Relaxed structures: CaC4O4

A uniaxial stress strained CaC4O4 along [100]. Positive strain is tensile. The atoms and the rest of the lattice relaxed, so that the only stress is the imposed one.

CaC4O4 (I41/amd), relaxed in HSE06 (VASP):
{"group": "I4_1/amd", "origin": 2, "cell": {"a": 6.936, "c": 10.244}, "sites": [["C", "8e", 0, 0.25, 0.0746], ["C", "8e", 0, 0.25, 0.8163], ["Ca", "4b", 0, 0.25, 0.375], ["O", "16h", 0, 0.0909, 0.6171]]}

CaC4O4 (I41/amd), relaxed in PBEsol (VASP):
{"group": "I4_1/amd", "origin": 2, "cell": {"a": 6.896, "c": 10.225}, "sites": [["C", "8e", 0, 0.25, 0.075], ["C", "8e", 0, 0.25, 0.8155], ["Ca", "4b", 0, 0.25, 0.375], ["O", "16h", 0, 0.0889, 0.6156]]}

CaC4O4 (I41/amd), -1.6% uniaxial strain along [100], relaxed in HSE06 (VASP):
{"group": "Imma", "cell": {"a": 6.825, "b": 6.946, "c": 10.277}, "sites": [["C", "4e", 0, 0.25, 0.0731], ["C", "4e", 0, 0.25, 0.6751], ["C", "4e", 0, 0.25, 0.8156], ["C", "4e", 0, 0.25, 0.9327], ["Ca", "4e", 0, 0.25, 0.3761], ["O", "8h", 0, 0.0911, 0.6171], ["O", "8i", 0.1612, 0.25, 0.1314]]}

CaC4O4 (I41/amd), -1.6% uniaxial strain along [100], relaxed in PBEsol (VASP):
{"group": "Imma", "cell": {"a": 6.786, "b": 6.905, "c": 10.257}, "sites": [["C", "4e", 0, 0.25, 0.0734], ["C", "4e", 0, 0.25, 0.6746], ["C", "4e", 0, 0.25, 0.8147], ["C", "4e", 0, 0.25, 0.9334], ["Ca", "4e", 0, 0.25, 0.3761], ["O", "8h", 0, 0.0891, 0.6155], ["O", "8i", 0.1631, 0.25, 0.1328]]}

CaC4O4 (I41/amd), -1.6% uniaxial strain along [100], relaxed in r2SCAN (VASP):
{"group": "Imma", "cell": {"a": 6.804, "b": 6.922, "c": 10.248}, "sites": [["C", "4e", 0, 0.25, 0.0733], ["C", "4e", 0, 0.25, 0.6749], ["C", "4e", 0, 0.25, 0.8151], ["C", "4e", 0, 0.25, 0.9331], ["Ca", "4e", 0, 0.25, 0.3758], ["O", "8h", 0, 0.0899, 0.6161], ["O", "8i", 0.1622, 0.25, 0.1325]]}

CaC4O4 (I41/amd), -0.8% uniaxial strain along [100], relaxed in HSE06 (VASP):
{"group": "Imma", "cell": {"a": 6.881, "b": 6.942, "c": 10.262}, "sites": [["C", "4e", 0, 0.25, 0.0739], ["C", "4e", 0, 0.25, 0.6752], ["C", "4e", 0, 0.25, 0.8159], ["C", "4e", 0, 0.25, 0.9332], ["Ca", "4e", 0, 0.25, 0.3756], ["O", "8h", 0, 0.091, 0.6171], ["O", "8i", 0.1601, 0.25, 0.1321]]}

CaC4O4 (I41/amd), -0.8% uniaxial strain along [100], relaxed in PBEsol (VASP):
{"group": "Imma", "cell": {"a": 6.841, "b": 6.9, "c": 10.241}, "sites": [["C", "4e", 0, 0.25, 0.0742], ["C", "4e", 0, 0.25, 0.6748], ["C", "4e", 0, 0.25, 0.8151], ["C", "4e", 0, 0.25, 0.9339], ["Ca", "4e", 0, 0.25, 0.3756], ["O", "8h", 0, 0.089, 0.6156], ["O", "8i", 0.1621, 0.25, 0.1336]]}

CaC4O4 (I41/amd), -0.8% uniaxial strain along [100], relaxed in r2SCAN (VASP):
{"group": "Imma", "cell": {"a": 6.86, "b": 6.919, "c": 10.234}, "sites": [["C", "4e", 0, 0.25, 0.074], ["C", "4e", 0, 0.25, 0.6751], ["C", "4e", 0, 0.25, 0.8155], ["C", "4e", 0, 0.25, 0.9336], ["Ca", "4e", 0, 0.25, 0.3754], ["O", "8h", 0, 0.0899, 0.6161], ["O", "8i", 0.1612, 0.25, 0.1331]]}

CaC4O4 (I41/amd), +0.8% uniaxial strain along [100], relaxed in HSE06 (VASP):
{"group": "Imma", "cell": {"a": 6.933, "b": 6.992, "c": 10.231}, "sites": [["C", "4e", 0, 0.25, 0.0745], ["C", "4e", 0, 0.25, 0.6746], ["C", "4e", 0, 0.25, 0.8158], ["C", "4e", 0, 0.25, 0.9334], ["Ca", "4e", 0, 0.25, 0.3755], ["O", "8h", 0, 0.092, 0.6164], ["O", "8i", 0.1591, 0.25, 0.1329]]}

CaC4O4 (I41/amd), +0.8% uniaxial strain along [100], relaxed in PBEsol (VASP):
{"group": "Imma", "cell": {"a": 6.892, "b": 6.951, "c": 10.21}, "sites": [["C", "4e", 0, 0.25, 0.0748], ["C", "4e", 0, 0.25, 0.6743], ["C", "4e", 0, 0.25, 0.8149], ["C", "4e", 0, 0.25, 0.9341], ["Ca", "4e", 0, 0.25, 0.3755], ["O", "8h", 0, 0.09, 0.6148], ["O", "8i", 0.1611, 0.25, 0.1343]]}

CaC4O4 (I41/amd), +0.8% uniaxial strain along [100], relaxed in r2SCAN (VASP):
{"group": "Imma", "cell": {"a": 6.912, "b": 6.97, "c": 10.205}, "sites": [["C", "4e", 0, 0.25, 0.0746], ["C", "4e", 0, 0.25, 0.6745], ["C", "4e", 0, 0.25, 0.8153], ["C", "4e", 0, 0.25, 0.9338], ["Ca", "4e", 0, 0.25, 0.3754], ["O", "8h", 0, 0.0909, 0.6154], ["O", "8i", 0.1602, 0.25, 0.1338]]}

CaC4O4 (I41/amd), +1.6% uniaxial strain along [100], relaxed in HSE06 (VASP):
{"group": "Imma", "cell": {"a": 6.929, "b": 7.047, "c": 10.216}, "sites": [["C", "4e", 0, 0.25, 0.0743], ["C", "4e", 0, 0.25, 0.6739], ["C", "4e", 0, 0.25, 0.8152], ["C", "4e", 0, 0.25, 0.933], ["Ca", "4e", 0, 0.25, 0.376], ["O", "8h", 0, 0.0931, 0.6156], ["O", "8i", 0.1592, 0.25, 0.1328]]}

CaC4O4 (I41/amd), +1.6% uniaxial strain along [100], relaxed in PBEsol (VASP):
{"group": "Imma", "cell": {"a": 6.888, "b": 7.006, "c": 10.196}, "sites": [["C", "4e", 0, 0.25, 0.0746], ["C", "4e", 0, 0.25, 0.6735], ["C", "4e", 0, 0.25, 0.8144], ["C", "4e", 0, 0.25, 0.9338], ["Ca", "4e", 0, 0.25, 0.376], ["O", "8h", 0, 0.091, 0.6141], ["O", "8i", 0.1612, 0.25, 0.1343]]}

CaC4O4 (I41/amd), +1.6% uniaxial strain along [100], relaxed in r2SCAN (VASP):
{"group": "Imma", "cell": {"a": 6.908, "b": 7.026, "c": 10.191}, "sites": [["C", "4e", 0, 0.25, 0.0744], ["C", "4e", 0, 0.25, 0.6738], ["C", "4e", 0, 0.25, 0.8148], ["C", "4e", 0, 0.25, 0.9335], ["Ca", "4e", 0, 0.25, 0.3758], ["O", "8h", 0, 0.0919, 0.6147], ["O", "8i", 0.1603, 0.25, 0.1338]]}

CaC4O4 (I41/amd), +1.6% uniaxial strain along [100], other dimensions held, relaxed in HSE06 (VASP):
{"group": "Imma", "cell": {"a": 6.936, "b": 7.047, "c": 10.244}, "sites": [["C", "4e", 0, 0.25, 0.0739], ["C", "4e", 0, 0.25, 0.6743], ["C", "4e", 0, 0.25, 0.8154], ["C", "4e", 0, 0.25, 0.9329], ["Ca", "4e", 0, 0.25, 0.3761], ["O", "8h", 0, 0.0931, 0.6162], ["O", "8i", 0.1591, 0.25, 0.1323]]}

CaC4O4 (I41/amd), +1.6% uniaxial strain along [100], other dimensions held, relaxed in PBEsol (VASP):
{"group": "Imma", "cell": {"a": 6.896, "b": 7.006, "c": 10.225}, "sites": [["C", "4e", 0, 0.25, 0.0742], ["C", "4e", 0, 0.25, 0.6739], ["C", "4e", 0, 0.25, 0.8146], ["C", "4e", 0, 0.25, 0.9336], ["Ca", "4e", 0, 0.25, 0.3761], ["O", "8h", 0, 0.091, 0.6146], ["O", "8i", 0.1611, 0.25, 0.1337]]}

CaC4O4 (I41/amd), +1.6% uniaxial strain along [100], other dimensions held, relaxed in r2SCAN (VASP):
{"group": "Imma", "cell": {"a": 6.915, "b": 7.026, "c": 10.22}, "sites": [["C", "4e", 0, 0.25, 0.074], ["C", "4e", 0, 0.25, 0.6742], ["C", "4e", 0, 0.25, 0.815], ["C", "4e", 0, 0.25, 0.9334], ["Ca", "4e", 0, 0.25, 0.3758], ["O", "8h", 0, 0.0919, 0.6153], ["O", "8i", 0.1602, 0.25, 0.1333]]}
